Relaxed structures from a DFT study of W on Nb's site in LiNbO3 (R3c)

They can include metastable forms and reference structures, such as a clean host or a free molecule. Learned potentials proposed many of the starting structures, and made any amorphous part.

A periodic cell (Li38Nb37O114W, charge -2, atomic moments summing to 1 μB), relaxed in r2SCAN:
190
Lattice="7.7065 10.3818 4.6279 12.8441 -1.4831 -4.6279 -5.1376 11.8649 -4.6279" pbc="T T T"
O 8.279 8.921 -7.561
O 6.17 10.534 -7.64
O 8.659 11.661 -7.602
Li 10.251 8.895 -6.953
Li 5.153 8.894 -6.943
Li 7.723 13.337 -6.939
W 7.723 10.394 -6.351
Nb 10.284 5.919 -6.264
Nb 2.57 10.381 -6.257
Nb 10.298 14.816 -6.262
O 12.164 3.015 -5.382
O 9.287 4.555 -5.376
O 11.958 5.75 -5.38
O 6.824 5.752 -5.374
O 9.597 7.444 -5.366
O 4.445 7.459 -5.351
O 1.574 9.003 -5.382
O 11.849 9.01 -5.381
O -0.873 10.202 -5.382
O 4.219 10.204 -5.354
O 9.332 10.154 -5.368
O 1.874 11.921 -5.379
O 12.151 11.904 -5.38
O 4.153 13.462 -5.374
O 9.297 13.47 -5.371
O 6.817 14.637 -5.382
O 11.964 14.652 -5.369
O 9.599 16.37 -5.384
O 11.859 17.911 -5.376
O 6.705 9.097 -5.28
O 7.039 11.875 -5.349
Li 10.261 11.848 -4.657
Li 10.285 2.968 -4.634
Li 2.581 7.423 -4.619
Li 7.713 7.443 -4.644
Li 12.84 7.415 -4.629
Li 5.148 11.836 -4.629
Li 0.006 11.853 -4.629
Li 7.716 16.289 -4.634
Li 12.838 16.305 -4.616
Nb 10.28 0 -3.955
Nb 12.879 4.451 -3.961
Nb 0.007 8.873 -3.953
Nb 5.209 8.87 -3.996
Nb 10.271 8.91 -3.959
Nb -2.554 13.348 -3.958
Nb 7.688 13.296 -3.977
Nb 15.415 17.747 -3.967
Nb 7.717 4.452 -3.944
Nb 2.575 13.333 -3.945
Nb 12.86 13.331 -3.948
Nb 10.265 17.786 -3.946
O 8.598 -0.196 -3.054
O 5.836 1.54 -3.065
O 10.968 1.526 -3.056
O 3.571 3.074 -3.062
O 8.703 3.077 -3.068
O 13.844 3.081 -3.066
O 6.038 4.272 -3.066
O 11.188 4.259 -3.071
O 8.409 5.973 -3.054
O 13.535 5.988 -3.059
O 0.992 7.52 -3.065
O 11.271 7.529 -3.064
O -1.674 8.713 -3.062
O 13.738 8.721 -3.059
O 0.69 10.42 -3.067
O 10.97 10.436 -3.071
O 16.102 10.436 -3.05
O -1.571 11.966 -3.067
O 3.55 11.98 -3.052
O 8.709 11.964 -3.071
O 13.842 11.963 -3.058
O 0.89 13.165 -3.068
O 11.17 13.159 -3.068
O -1.871 14.913 -3.059
O 3.25 14.872 -3.053
O 8.37 14.873 -3.053
O 0.991 16.422 -3.057
O 6.123 16.422 -3.059
O 11.254 16.421 -3.066
O 16.421 16.409 -3.067
O 8.593 17.617 -3.067
O 10.963 19.325 -3.063
O 3.266 5.968 -3.047
O 6.15 7.494 -3.035
O 3.455 8.693 -3.039
O 8.614 8.705 -3.034
O 5.783 10.43 -3.005
O 6.013 13.166 -3.046
O 16.307 13.161 -3.046
O 13.533 14.86 -3.045
O 3.462 17.611 -3.044
O 13.703 17.608 -3.041
Li 7.717 1.472 -2.322
Li 0.02 5.921 -2.327
Li 5.149 5.925 -2.31
Li 10.291 5.928 -2.327
Li 15.414 5.931 -2.318
Li 2.587 10.36 -2.329
Li 7.698 10.37 -2.347
Li 12.845 10.373 -2.321
Li 0.005 14.823 -2.319
Li 5.137 14.816 -2.314
Li 10.268 14.815 -2.333
Li 15.421 14.82 -2.316
Li 7.706 19.266 -2.316
Nb 2.606 7.46 -1.651
Nb 12.863 16.328 -1.653
Nb 0.005 2.969 -1.641
Nb 5.152 2.963 -1.629
Nb 10.283 2.963 -1.64
Nb 7.7 7.414 -1.632
Nb 12.836 7.416 -1.637
Nb 17.988 7.402 -1.626
Nb -0.003 11.853 -1.643
Nb 5.161 11.854 -1.636
Nb 10.275 11.864 -1.638
Nb 15.415 11.864 -1.628
Nb 2.575 16.31 -1.639
Nb 7.716 16.278 -1.646
Nb 5.162 20.767 -1.634
O 6.829 2.792 -0.754
O 1.58 6.062 -0.76
O 14.519 7.236 -0.753
O 14.423 10.49 -0.751
O 11.955 11.684 -0.753
O 9.588 13.392 -0.752
O 11.842 14.944 -0.753
O 7.027 17.836 -0.752
O 1.883 0.059 -0.733
O 4.176 1.595 -0.748
O 1.674 2.775 -0.732
O 4.463 4.505 -0.748
O 9.589 4.494 -0.747
O 6.726 6.036 -0.73
O 11.859 6.046 -0.743
O 4.259 7.235 -0.732
O 9.384 7.218 -0.737
O 17.311 8.948 -0.737
O 1.878 8.958 -0.73
O 7.023 8.951 -0.738
O 12.153 8.951 -0.744
O 4.137 10.509 -0.721
O 9.29 10.492 -0.749
O 19.573 10.494 -0.74
O 1.67 11.682 -0.745
O 6.83 11.687 -0.736
O 17.092 11.682 -0.736
O 4.447 13.405 -0.735
O 14.725 13.398 -0.748
O 1.565 14.934 -0.743
O 6.717 14.94 -0.732
O 4.244 16.131 -0.735
O 9.385 16.131 -0.744
O 1.864 17.834 -0.723
O 4.153 19.445 -0.69
O 1.68 20.583 -0.738
Li 7.713 4.441 0.001
Li 2.576 4.459 -0.015
Li 5.138 8.906 -0.009
Li 10.274 8.886 -0.007
Li 15.415 8.891 0
Li 2.571 13.343 -0.013
Li 7.718 13.344 -0.006
Li 12.843 13.352 -0.016
Li 5.15 17.79 -0.008
Nb 5.15 5.931 0.687
Nb 10.276 5.923 0.676
Nb 2.576 10.383 0.684
Nb 7.717 10.376 0.687
Nb 12.85 10.383 0.681
Nb 5.136 14.811 0.676
Nb 10.307 14.833 0.675
O 3.472 5.766 1.567
O 5.839 7.47 1.575
O 10.944 7.46 1.59
O 3.568 9.017 1.572
O 8.702 9.012 1.57
O 13.823 9.01 1.563
O 6.039 10.201 1.57
O 11.17 10.214 1.565
O 8.405 11.911 1.571
O 6.132 13.449 1.57
O 8.613 14.632 1.558
O 5.829 16.35 1.569
Li 7.72 7.41 2.317
Li 5.144 11.857 2.307
Li 10.285 11.863 2.308
Li 7.716 10.37 4.59

A periodic cell (Li38Nb37O114W, atomic moments summing to 1 μB), relaxed in r2SCAN:
190
Lattice="7.7065 10.3818 4.6279 12.8441 -1.4831 -4.6279 -5.1376 11.8649 -4.6279" pbc="T T T"
O 8.34 8.922 -7.587
O 6.183 10.529 -7.636
O 8.597 11.661 -7.643
Li 10.28 8.872 -6.95
Li 5.156 8.899 -6.943
Li 7.717 13.347 -6.927
W 7.739 10.398 -6.303
Nb 10.277 5.923 -6.245
Nb 2.567 10.373 -6.24
Nb 10.286 14.821 -6.24
O 12.162 3.022 -5.366
O 9.284 4.566 -5.362
O 6.819 5.754 -5.364
O 11.951 5.756 -5.362
O 4.468 7.471 -5.367
O 9.595 7.483 -5.375
O 1.576 9.011 -5.369
O 11.826 9.025 -5.37
O 6.701 9.101 -5.369
O -0.89 10.201 -5.368
O 4.232 10.21 -5.356
O 9.305 10.228 -5.401
O 1.883 11.918 -5.367
O 12.154 11.919 -5.365
O 4.145 13.463 -5.364
O 9.287 13.468 -5.363
O 6.81 14.64 -5.367
O 11.961 14.652 -5.361
O 9.6 16.372 -5.365
O 11.861 17.912 -5.361
O 7.036 11.878 -5.333
Li 10.279 2.969 -4.62
Li 2.58 7.413 -4.624
Li 7.708 7.439 -4.647
Li 12.851 7.416 -4.628
Li 0.001 11.858 -4.625
Li 5.145 11.852 -4.62
Li 10.278 11.884 -4.61
Li 7.713 16.298 -4.621
Li 12.845 16.306 -4.619
Nb 7.688 13.312 -3.952
Nb 10.282 0.007 -3.926
Nb 12.852 4.449 -3.928
Nb 7.709 4.45 -3.925
Nb 0.001 8.884 -3.934
Nb 5.162 8.903 -3.942
Nb 10.292 8.862 -3.918
Nb -2.564 13.347 -3.937
Nb 2.569 13.339 -3.927
Nb 12.851 13.341 -3.925
Nb 10.281 17.783 -3.921
Nb 15.41 17.781 -3.926
O 5.823 1.535 -3.052
O 3.563 3.078 -3.053
O 8.702 3.081 -3.051
O 13.838 3.086 -3.05
O 6.032 4.27 -3.051
O 3.261 5.982 -3.052
O 8.4 5.987 -3.051
O 0.996 7.53 -3.053
O 6.145 7.533 -3.066
O -1.679 8.713 -3.06
O 3.47 8.716 -3.057
O 8.597 8.721 -3.068
O 13.732 8.711 -3.052
O 0.676 10.431 -3.05
O 10.951 10.43 -3.073
O 8.711 11.976 -3.058
O 0.884 13.164 -3.055
O 11.174 13.163 -3.053
O -1.883 14.897 -3.05
O 3.251 14.883 -3.055
O 0.994 16.431 -3.055
O 6.125 16.43 -3.05
O 16.411 16.419 -3.055
O 8.604 17.611 -3.052
O 13.722 17.613 -3.056
O 8.612 -0.184 -3.049
O 10.968 1.536 -3.044
O 11.172 4.266 -3.049
O 13.53 5.989 -3.043
O 11.261 7.518 -3.038
O 5.81 10.435 -3.025
O 16.1 10.434 -3.041
O -1.592 11.982 -3.044
O 3.55 11.984 -3.041
O 13.842 11.978 -3.047
O 6.017 13.163 -3.043
O 16.308 13.164 -3.043
O 8.372 14.87 -3.049
O 13.535 14.878 -3.046
O 11.268 16.419 -3.048
O 3.463 17.618 -3.045
O 10.967 19.33 -3.047
Li 7.707 1.477 -2.309
Li 0.009 5.929 -2.309
Li 5.145 5.935 -2.314
Li 10.278 5.918 -2.298
Li 15.419 5.927 -2.304
Li 2.572 10.371 -2.313
Li 7.706 10.379 -2.329
Li 12.842 10.374 -2.315
Li -0.001 14.83 -2.312
Li 5.137 14.822 -2.308
Li 10.265 14.818 -2.317
Li 15.417 14.822 -2.305
Li 7.708 19.269 -2.311
Nb -0.001 2.967 -1.617
Nb 5.14 2.966 -1.614
Nb 10.271 2.967 -1.611
Nb 2.582 7.424 -1.623
Nb 7.71 7.415 -1.617
Nb 12.864 7.408 -1.599
Nb 17.989 7.407 -1.61
Nb 0 11.866 -1.618
Nb 5.146 11.868 -1.613
Nb 10.271 11.859 -1.618
Nb 15.416 11.859 -1.608
Nb 2.571 16.304 -1.614
Nb 7.713 16.289 -1.623
Nb 12.849 16.308 -1.614
Nb 5.142 20.761 -1.616
O 1.879 0.052 -0.735
O 4.145 1.601 -0.734
O 1.673 2.784 -0.731
O 6.814 2.786 -0.739
O 4.457 4.506 -0.739
O 9.589 4.506 -0.735
O 11.86 6.05 -0.73
O 1.581 6.06 -0.739
O 6.719 6.053 -0.742
O 4.253 7.238 -0.737
O 9.386 7.235 -0.74
O 14.535 7.241 -0.729
O 12.16 8.949 -0.738
O 17.318 8.949 -0.718
O 1.89 8.956 -0.735
O 7.026 8.954 -0.74
O 4.14 10.511 -0.727
O 9.285 10.493 -0.739
O 14.426 10.495 -0.734
O 19.566 10.496 -0.731
O 1.665 11.682 -0.73
O 6.816 11.69 -0.73
O 11.955 11.674 -0.748
O 17.097 11.681 -0.725
O 4.452 13.408 -0.728
O 9.594 13.395 -0.738
O 14.732 13.4 -0.733
O 1.579 14.938 -0.739
O 6.713 14.944 -0.729
O 11.854 14.945 -0.737
O 4.245 16.132 -0.733
O 9.386 16.128 -0.736
O 1.879 17.838 -0.733
O 7.029 17.842 -0.743
O 4.142 19.412 -0.717
O 1.685 20.585 -0.729
Li 7.705 4.447 0.005
Li 2.571 4.453 0.005
Li 5.139 8.903 0.002
Li 10.276 8.893 0.004
Li 15.425 8.896 0.013
Li 2.572 13.341 0.008
Li 7.711 13.345 0.005
Li 12.845 13.339 0.001
Li 5.144 17.792 0.002
Nb 5.141 5.932 0.7
Nb 10.276 5.928 0.705
Nb 2.574 10.378 0.704
Nb 7.709 10.376 0.7
Nb 12.843 10.379 0.698
Nb 5.137 14.824 0.701
Nb 10.282 14.828 0.699
O 3.468 5.758 1.577
O 5.828 7.472 1.581
O 10.957 7.468 1.581
O 3.563 9.018 1.587
O 8.701 9.013 1.577
O 13.836 9.015 1.573
O 6.035 10.199 1.579
O 11.167 10.203 1.577
O 8.393 11.915 1.579
O 6.131 13.462 1.582
O 8.604 14.645 1.576
O 5.825 16.365 1.585
Li 7.709 7.413 2.32
Li 5.143 11.857 2.322
Li 10.275 11.861 2.314
Li 7.713 10.378 4.602

A periodic cell (Li16Nb15O48W, charge +1), relaxed in HSE06:
80
Lattice="-5.1376 -8.8986 0 -10.2753 0 0 -5.1376 -2.9662 -9.2559" pbc="T T T"
Nb -10.272 -5.929 -8.551
Nb -17.973 -10.386 -8.545
Nb -12.838 -10.373 -8.545
Nb -15.418 -5.93 -8.544
O -14.465 -10.61 -7.662
O -17.363 -8.87 -7.657
O -12.207 -8.87 -7.653
O -14.413 -7.226 -7.658
O -9.265 -7.233 -7.667
O -11.907 -6.165 -7.671
O -6.767 -6.145 -7.658
O -9.654 -4.409 -7.666
O -11.853 -2.792 -7.654
O -9.354 -10.641 -7.639
O -14.805 -4.383 -7.633
O -6.668 -2.785 -7.635
Li -10.258 -8.879 -6.977
Li -12.823 -4.482 -6.974
Li -7.726 -4.454 -6.979
Li -15.411 -8.9 -6.946
W -5.139 -2.964 -6.268
Nb -12.845 -7.416 -6.228
Nb -7.705 -7.411 -6.228
Nb -10.278 -2.962 -6.229
O -10.895 -10.406 -5.397
O -16.043 -10.342 -5.357
O -13.85 -8.721 -5.356
O -8.729 -8.719 -5.357
O -13.463 -5.88 -5.358
O -8.323 -5.879 -5.35
O -11.302 -4.267 -5.35
O -6.094 -4.232 -5.398
O -13.848 -3.158 -5.384
O -16.355 -7.631 -5.347
O -11.211 -7.649 -5.34
O -8.643 -3.194 -5.345
Li -10.275 -5.927 -4.668
Li -7.7 -10.354 -4.63
Li -15.398 -5.947 -4.633
Li -7.733 -1.486 -4.632
Nb -15.411 -8.896 -3.912
Nb -10.256 -8.861 -3.899
Nb -12.821 -4.479 -3.9
Nb -7.744 -4.45 -3.899
O -11.902 -9.127 -3.059
O -6.704 -5.749 -3.056
O -4.201 -4.672 -3.056
O -12.221 -2.932 -3.053
O -7.077 -2.932 -3.05
O -4.135 -1.305 -3.052
O -6.772 -9.119 -3.04
O -14.779 -7.378 -3.035
O -9.63 -7.371 -3.006
O -11.843 -5.772 -3.009
O -9.355 -4.662 -3.013
O -9.274 -1.31 -3.037
Li -12.856 -7.438 -2.328
Li -7.679 -7.42 -2.329
Li -5.135 -2.968 -2.349
Li -10.284 -2.944 -2.329
Nb -10.277 -5.93 -1.559
Nb -5.139 -5.924 -1.606
Nb -7.703 -1.483 -1.606
Nb -2.575 -1.483 -1.605
O -13.47 -8.855 -0.731
O -8.329 -8.862 -0.714
O -11.276 -7.249 -0.699
O -6.151 -7.236 -0.729
O -13.793 -6.154 -0.704
O -8.644 -6.135 -0.689
O -10.919 -4.412 -0.699
O -5.772 -4.408 -0.733
O -8.715 -2.78 -0.713
O -3.576 -2.794 -0.733
O -11.215 -1.704 -0.72
O -6.075 -1.697 -0.724
Li -15.409 -8.894 -0.065
Li -7.695 -4.427 -0.009
Li -2.59 -4.447 -0.009
Li -5.125 -0.015 -0.009

A periodic cell (Li16Nb15O48W, net moment 1 μB), relaxed in HSE06:
80
Lattice="-5.1376 -8.8986 0 -10.2753 0 0 -5.1376 -2.9662 -9.2559" pbc="T T T"
Nb -17.968 -10.376 -8.565
Nb -15.416 -5.946 -8.556
Nb -12.837 -10.36 -8.542
Nb -10.27 -5.928 -8.536
O -14.463 -10.607 -7.663
O -9.344 -10.6 -7.653
O -17.353 -8.852 -7.66
O -14.411 -7.246 -7.665
O -9.288 -7.242 -7.657
O -11.917 -6.151 -7.67
O -6.789 -6.152 -7.681
O -9.647 -4.409 -7.651
O -11.854 -2.784 -7.659
O -12.207 -8.861 -7.65
O -14.83 -4.436 -7.6
O -6.667 -2.768 -7.624
Li -15.416 -8.904 -6.951
Li -12.835 -4.474 -6.971
Li -10.265 -8.889 -6.934
Li -7.691 -4.455 -6.947
W -5.106 -2.937 -6.31
Nb -12.853 -7.404 -6.223
Nb -7.697 -7.414 -6.235
Nb -10.286 -2.957 -6.221
O -16.057 -10.33 -5.357
O -13.489 -5.872 -5.359
O -8.33 -5.881 -5.36
O -11.313 -4.27 -5.352
O -13.853 -3.155 -5.378
O -10.909 -10.326 -5.319
O -13.85 -8.72 -5.349
O -8.707 -8.709 -5.35
O -16.346 -7.617 -5.344
O -11.226 -7.606 -5.34
O -6.185 -4.192 -5.317
O -8.679 -3.162 -5.325
Li -10.246 -5.936 -4.657
Li -7.699 -10.342 -4.617
Li -5.144 -5.896 -4.649
Li -7.694 -1.492 -4.637
Nb -15.408 -8.891 -3.91
Nb -10.297 -8.936 -3.946
Nb -12.827 -4.479 -3.898
Nb -7.668 -4.447 -3.939
O -4.21 -4.664 -3.05
O -11.926 -9.116 -3.022
O -6.775 -9.117 -3.039
O -14.777 -7.375 -3.028
O -9.665 -7.39 -3.031
O -11.867 -5.77 -3.016
O -6.698 -5.764 -3.032
O -9.343 -4.682 -3.046
O -12.22 -2.934 -3.049
O -7.098 -2.926 -2.997
O -9.29 -1.304 -3.026
O -4.129 -1.311 -3.037
Li -7.711 -7.434 -2.351
Li -12.847 -7.438 -2.32
Li -10.263 -2.975 -2.35
Li -5.141 -2.97 -2.343
Nb -10.237 -5.938 -1.624
Nb -5.144 -5.924 -1.6
Nb -7.694 -1.48 -1.605
Nb -2.576 -1.482 -1.601
O -8.328 -8.863 -0.705
O -13.478 -8.847 -0.721
O -11.276 -7.226 -0.713
O -6.139 -7.243 -0.715
O -8.626 -6.153 -0.7
O -13.789 -6.134 -0.712
O -10.897 -4.422 -0.729
O -5.775 -4.406 -0.725
O -8.722 -2.766 -0.697
O -3.578 -2.793 -0.722
O -11.219 -1.697 -0.719
O -6.074 -1.689 -0.706
Li -15.401 -8.901 -0.068
Li -10.264 -8.89 -0.011
Li -12.836 -4.452 -0.014
Li -7.7 -4.422 -0.008

A periodic cell (Li16Nb15O48W, charge -1, net moment 2 μB), relaxed in HSE06:
80
Lattice="-5.1376 -8.8986 0 -10.2753 0 0 -5.1376 -2.9662 -9.2559" pbc="T T T"
Nb -17.946 -10.372 -8.583
Nb -12.86 -10.36 -8.559
Nb -15.415 -5.959 -8.565
Nb -10.273 -5.926 -8.533
O -14.485 -10.596 -7.666
O -12.209 -8.862 -7.665
O -17.331 -8.836 -7.67
O -14.409 -7.251 -7.668
O -9.292 -7.248 -7.657
O -11.912 -6.142 -7.657
O -6.792 -6.145 -7.675
O -9.628 -4.417 -7.652
O -11.824 -2.791 -7.686
O -9.279 -10.585 -7.646
O -14.845 -4.441 -7.603
O -6.691 -2.765 -7.644
Li -15.417 -8.912 -6.961
Li -10.257 -8.906 -6.938
Li -7.688 -4.451 -6.947
Li -12.851 -4.427 -6.929
W -5.128 -2.932 -6.352
Nb -12.85 -7.415 -6.221
Nb -7.692 -7.424 -6.243
Nb -10.279 -2.963 -6.222
O -16.061 -10.338 -5.352
O -13.848 -8.739 -5.352
O -8.698 -8.724 -5.359
O -8.342 -5.9 -5.358
O -11.281 -4.283 -5.361
O -10.899 -10.329 -5.315
O -16.344 -7.618 -5.34
O -11.218 -7.621 -5.35
O -13.493 -5.914 -5.342
O -13.774 -3.226 -5.342
O -8.663 -3.161 -5.334
O -6.182 -4.237 -5.227
Li -12.864 -1.501 -4.672
Li -10.262 -5.92 -4.627
Li -5.135 -5.894 -4.628
Li -7.688 -1.506 -4.637
Nb -10.295 -8.954 -3.952
Nb -7.611 -4.471 -3.97
Nb -15.412 -8.895 -3.911
Nb -12.876 -4.41 -3.934
O -11.862 -5.746 -3.053
O -11.929 -9.12 -3.024
O -6.774 -9.11 -3.031
O -14.768 -7.386 -3.026
O -9.659 -7.406 -3.046
O -6.708 -5.799 -3
O -9.358 -4.696 -3.044
O -4.214 -4.669 -3.021
O -12.206 -2.92 -3.028
O -7.112 -2.933 -2.981
O -9.297 -1.311 -3.023
O -4.131 -1.324 -3.033
Li -10.248 -3.001 -2.368
Li -12.819 -7.403 -2.342
Li -7.729 -7.426 -2.34
Li -5.15 -2.975 -2.341
Nb -10.249 -5.905 -1.684
Nb -5.149 -5.93 -1.595
Nb -7.69 -1.483 -1.614
Nb -2.574 -1.484 -1.601
O -11.283 -7.218 -0.756
O -13.479 -8.855 -0.72
O -8.342 -8.862 -0.718
O -6.126 -7.257 -0.71
O -8.638 -6.158 -0.721
O -13.788 -6.131 -0.713
O -10.902 -4.405 -0.728
O -5.779 -4.412 -0.713
O -8.721 -2.762 -0.688
O -3.574 -2.795 -0.72
O -11.223 -1.678 -0.704
O -6.071 -1.696 -0.707
Li -15.4 -8.898 -0.071
Li -10.282 -8.86 -0.019
Li -12.827 -4.458 -0.022
Li -7.71 -4.44 -0.023

A periodic cell (Li16Nb15O48W, charge -2, net moment 1 μB), relaxed in HSE06:
80
Lattice="-5.1376 -8.8986 0 -10.2753 0 0 -5.1376 -2.9662 -9.2559" pbc="T T T"
Nb -17.958 -10.416 -8.631
Nb -12.85 -10.356 -8.56
Nb -15.393 -5.986 -8.623
Nb -10.278 -5.922 -8.536
O -14.482 -10.598 -7.661
O -12.195 -8.868 -7.651
O -14.397 -7.262 -7.663
O -9.306 -7.247 -7.661
O -11.919 -6.138 -7.662
O -9.619 -4.423 -7.652
O -11.812 -2.817 -7.675
O -9.281 -10.609 -7.625
O -17.383 -8.859 -7.618
O -6.8 -6.144 -7.646
O -14.89 -4.435 -7.561
O -6.706 -2.766 -7.649
Li -15.433 -8.911 -6.982
Li -7.693 -4.463 -6.951
Li -12.874 -4.432 -6.963
Li -10.233 -8.918 -6.945
W -5.118 -2.955 -6.36
Nb -7.642 -7.411 -6.309
Nb -12.863 -7.417 -6.225
Nb -10.295 -2.955 -6.235
O -16.068 -10.337 -5.351
O -11.278 -4.287 -5.352
O -10.892 -10.344 -5.337
O -13.842 -8.746 -5.345
O -8.72 -8.66 -5.302
O -16.32 -7.624 -5.342
O -11.229 -7.616 -5.345
O -13.496 -5.913 -5.34
O -8.348 -5.886 -5.34
O -13.774 -3.221 -5.322
O -8.673 -3.163 -5.338
O -6.172 -4.205 -5.217
Li -7.733 -10.366 -4.681
Li -10.252 -5.937 -4.654
Li -5.141 -5.895 -4.633
Li -7.685 -1.516 -4.644
Nb -10.259 -8.958 -4
Nb -7.643 -4.504 -4.015
Nb -15.416 -8.889 -3.91
Nb -12.861 -4.401 -3.936
O -11.925 -9.115 -3.027
O -6.779 -9.102 -3.034
O -14.761 -7.39 -3.022
O -9.689 -7.408 -2.983
O -6.686 -5.805 -3.01
O -11.866 -5.747 -3.042
O -9.352 -4.676 -3.017
O -4.203 -4.674 -3.012
O -12.195 -2.916 -3.02
O -7.142 -2.944 -2.961
O -9.306 -1.309 -3.028
O -4.121 -1.334 -3.038
Li -7.73 -7.423 -2.357
Li -5.164 -2.981 -2.361
Li -12.821 -7.423 -2.346
Li -10.238 -2.989 -2.347
Nb -10.229 -5.92 -1.705
Nb -7.641 -1.482 -1.679
Nb -5.161 -5.923 -1.606
Nb -2.585 -1.486 -1.6
O -8.353 -8.867 -0.714
O -13.474 -8.834 -0.718
O -6.131 -7.262 -0.711
O -11.272 -7.179 -0.679
O -13.802 -6.131 -0.704
O -8.622 -6.143 -0.714
O -10.907 -4.394 -0.713
O -5.791 -4.409 -0.717
O -3.565 -2.808 -0.716
O -11.231 -1.672 -0.71
O -6.044 -1.696 -0.714
O -8.721 -2.697 -0.638
Li -15.382 -8.911 -0.069
Li -10.285 -8.86 -0.016
Li -12.821 -4.474 -0.019
Li -7.72 -4.413 -0.041

A periodic cell (Li16Nb15O48W, charge +1), relaxed in DD-RSH-CAM:
80
Lattice="-5.1376 -8.8986 0 -10.2753 0 0 -5.1376 -2.9662 -9.2559" pbc="T T T"
Nb -17.974 -10.387 -8.543
Nb -12.838 -10.374 -8.543
Nb -15.419 -5.929 -8.542
Nb -10.273 -5.93 -8.55
O -14.45 -10.627 -7.659
O -17.385 -8.875 -7.654
O -12.228 -8.873 -7.651
O -14.405 -7.204 -7.655
O -9.258 -7.212 -7.665
O -11.893 -6.181 -7.669
O -6.754 -6.161 -7.656
O -9.676 -4.413 -7.664
O -11.845 -2.772 -7.652
O -9.342 -10.656 -7.639
O -14.825 -4.386 -7.633
O -6.661 -2.766 -7.635
Li -15.411 -8.9 -6.952
Li -10.258 -8.877 -6.986
Li -12.82 -4.483 -6.983
Li -7.728 -4.455 -6.988
W -5.139 -2.964 -6.268
Nb -12.844 -7.417 -6.227
Nb -7.705 -7.41 -6.227
Nb -10.278 -2.962 -6.228
O -10.876 -10.409 -5.401
O -16.02 -10.347 -5.354
O -13.857 -8.7 -5.353
O -8.736 -8.697 -5.353
O -13.441 -5.885 -5.355
O -6.101 -4.214 -5.402
O -13.86 -3.173 -5.389
O -11.225 -7.664 -5.337
O -16.37 -7.647 -5.345
O -8.303 -5.883 -5.347
O -11.308 -4.247 -5.347
O -8.658 -3.211 -5.343
Li -10.275 -5.927 -4.675
Li -7.699 -10.352 -4.636
Li -15.397 -5.949 -4.639
Li -7.735 -1.486 -4.638
Nb -15.411 -8.896 -3.91
Nb -10.256 -8.86 -3.898
Nb -12.82 -4.48 -3.898
Nb -7.745 -4.451 -3.898
O -11.887 -9.142 -3.056
O -6.698 -5.729 -3.054
O -4.187 -4.688 -3.054
O -12.241 -2.937 -3.051
O -4.128 -1.284 -3.051
O -6.758 -9.135 -3.037
O -14.801 -7.383 -3.032
O -9.652 -7.375 -3.003
O -11.836 -5.752 -3.005
O -9.34 -4.678 -3.009
O -7.098 -2.936 -3.048
O -9.267 -1.289 -3.034
Li -5.135 -2.968 -2.357
Li -12.857 -7.437 -2.335
Li -7.679 -7.421 -2.336
Li -10.283 -2.943 -2.336
Nb -10.277 -5.93 -1.556
Nb -5.139 -5.925 -1.604
Nb -7.703 -1.483 -1.604
Nb -2.575 -1.483 -1.604
O -13.449 -8.859 -0.729
O -8.308 -8.867 -0.711
O -11.283 -7.228 -0.695
O -6.159 -7.216 -0.727
O -13.808 -6.169 -0.702
O -8.658 -6.153 -0.685
O -10.897 -4.416 -0.695
O -5.75 -4.412 -0.731
O -8.722 -2.76 -0.711
O -3.583 -2.773 -0.731
O -11.229 -1.72 -0.719
O -6.09 -1.713 -0.722
Li -15.409 -8.894 -0.075
Li -7.695 -4.426 -0.016
Li -2.59 -4.447 -0.016
Li -5.124 -0.016 -0.017

A periodic cell (Li16Nb15O48W, net moment 1 μB), relaxed in DD-RSH-CAM:
80
Lattice="-5.1376 -8.8986 0 -10.2753 0 0 -5.1376 -2.9662 -9.2559" pbc="T T T"
Nb -17.972 -10.37 -8.557
Nb -15.417 -5.943 -8.553
Nb -12.837 -10.359 -8.542
Nb -10.269 -5.93 -8.534
O -14.448 -10.625 -7.66
O -9.331 -10.605 -7.656
O -17.368 -8.856 -7.665
O -12.232 -8.862 -7.65
O -14.405 -7.224 -7.663
O -9.281 -7.222 -7.653
O -11.904 -6.166 -7.668
O -6.771 -6.173 -7.685
O -11.846 -2.761 -7.659
O -14.841 -4.437 -7.615
O -9.67 -4.413 -7.648
O -6.658 -2.75 -7.626
Li -15.415 -8.902 -6.952
Li -12.832 -4.474 -6.975
Li -10.268 -8.889 -6.931
Li -7.688 -4.46 -6.944
W -5.112 -2.937 -6.308
Nb -12.852 -7.402 -6.222
Nb -7.702 -7.413 -6.229
Nb -10.287 -2.957 -6.219
O -16.035 -10.332 -5.356
O -8.712 -8.694 -5.351
O -13.47 -5.873 -5.358
O -8.311 -5.889 -5.36
O -11.324 -4.249 -5.353
O -13.871 -3.166 -5.383
O -10.897 -10.318 -5.314
O -13.858 -8.697 -5.347
O -16.362 -7.634 -5.341
O -11.241 -7.617 -5.338
O -6.203 -4.19 -5.323
O -8.696 -3.177 -5.32
Li -10.242 -5.938 -4.657
Li -5.145 -5.895 -4.651
Li -7.696 -10.337 -4.615
Li -7.69 -1.491 -4.643
Nb -15.407 -8.893 -3.91
Nb -10.301 -8.94 -3.943
Nb -12.827 -4.481 -3.897
Nb -7.664 -4.439 -3.936
O -12.243 -2.937 -3.05
O -11.912 -9.133 -3.019
O -6.762 -9.132 -3.036
O -14.799 -7.379 -3.026
O -9.685 -7.394 -3.034
O -11.862 -5.751 -3.016
O -6.691 -5.739 -3.028
O -9.328 -4.705 -3.05
O -4.198 -4.68 -3.049
O -7.111 -2.929 -3.001
O -9.282 -1.285 -3.026
O -4.123 -1.29 -3.031
Li -7.71 -7.433 -2.356
Li -10.26 -2.979 -2.357
Li -12.847 -7.441 -2.321
Li -5.138 -2.97 -2.344
Nb -10.239 -5.941 -1.622
Nb -5.141 -5.923 -1.599
Nb -7.7 -1.481 -1.599
Nb -2.575 -1.483 -1.6
O -13.459 -8.853 -0.721
O -8.306 -8.869 -0.702
O -11.284 -7.21 -0.717
O -6.145 -7.222 -0.713
O -8.639 -6.174 -0.7
O -13.799 -6.149 -0.714
O -10.87 -4.426 -0.735
O -5.752 -4.409 -0.722
O -8.725 -2.755 -0.703
O -3.586 -2.772 -0.719
O -11.231 -1.714 -0.719
O -6.091 -1.707 -0.702
Li -15.4 -8.898 -0.074
Li -10.264 -8.891 -0.013
Li -12.832 -4.451 -0.018
Li -7.698 -4.424 -0.009
